Relaxed structures: Ni2In3

One point defect at a time was put into Ni2In3: In-on-Ni antisite; In vacancy (11-fold site). The perfect cell has 30 atoms. Its lattice was held, and the atoms relaxed.

Ni2In3 (P-3m1), relaxed in LDA (VASP):
{"group": "P-3m1", "cell": {"a": 4.303, "c": 5.235}, "sites": [["In", "1a", 0, 0, 0], ["In", "2d", "1/3", "2/3", 0.6459], ["Ni", "2d", "1/3", "2/3", 0.1416]]}

A neutral In-on-Ni antisite in Ni2In3 (P-3m1), 30-atom cell, relaxed in LDA (VASP):
{"group": "P31m", "cell": {"a": 7.453, "c": 10.47}, "sites": [["In", "1a", 0, 0, 0.1665], ["In", "1a", 0, 0, 0.4268], ["In", "1a", 0, 0, 0.6933], ["In", "2b", "1/3", "2/3", 0.1698], ["In", "2b", "1/3", "2/3", 0.679], ["In", "3c", 0, 0.3343, 0.9973], ["In", "3c", 0, 0.356, 0.5161], ["In", "3c", 0, 0.64, 0.3175], ["In", "3c", 0, 0.6638, 0.8238], ["Ni", "1a", 0, 0, 0.9306], ["Ni", "2b", "1/3", "2/3", 0.4271], ["Ni", "2b", "1/3", "2/3", 0.9255], ["Ni", "3c", 0, 0.668, 0.0702], ["Ni", "3c", 0, 0.6879, 0.5684]]}

A neutral In vacancy (11-fold site) in Ni2In3 (P-3m1), 30-atom cell, relaxed in LDA (VASP):
{"group": "P31m", "cell": {"a": 7.453, "c": 10.47}, "sites": [["In", "1a", 0, 0, 0.679], ["In", "2b", "1/3", "2/3", 0.1827], ["In", "2b", "1/3", "2/3", 0.6765], ["In", "3c", 0, 0.3099, 0.0166], ["In", "3c", 0, 0.3382, 0.4948], ["In", "3c", 0, 0.6624, 0.8239], ["In", "3c", 0, 0.7041, 0.3102], ["Ni", "1a", 0, 0, 0.4407], ["Ni", "1a", 0, 0, 0.9216], ["Ni", "2b", "1/3", "2/3", 0.4299], ["Ni", "2b", "1/3", "2/3", 0.9334], ["Ni", "3c", 0, 0.6436, 0.0668], ["Ni", "3c", 0, 0.6682, 0.5666]]}
